Relaxed structures: BiSb3Se2Te4

In BiSb3Se2Te4, a fraction x of the Sb atoms was replaced by Sc. Every composition used one cell of 10 atoms with 3 of these sites, and the atoms and the lattice relaxed.

BiSb3Se2Te4 (Pm), relaxed in PBE (VASP):
{"group": "Pm", "cell": {"a": 7.395, "b": 4.272, "c": 10.855, "beta": 101.5}, "sites": [["Bi", "1a", 0.384, 0, 0.1874], ["Sb", "1a", 0.612, 0, 0.8022], ["Sb", "1b", 0.1077, 0.5, 0.8109], ["Sb", "1b", 0.9008, 0.5, 0.1984], ["Se", "1b", 0.2559, 0.5, 0.3341], ["Se", "1b", 0.7355, 0.5, 0.6688], ["Te", "1a", 0.2272, 0, 0.6461], ["Te", "1a", 0.7816, 0, 0.359], ["Te", "1a", 0.9951, 0, 0.9987], ["Te", "1b", 0.5001, 0.5, 0.9944]]}
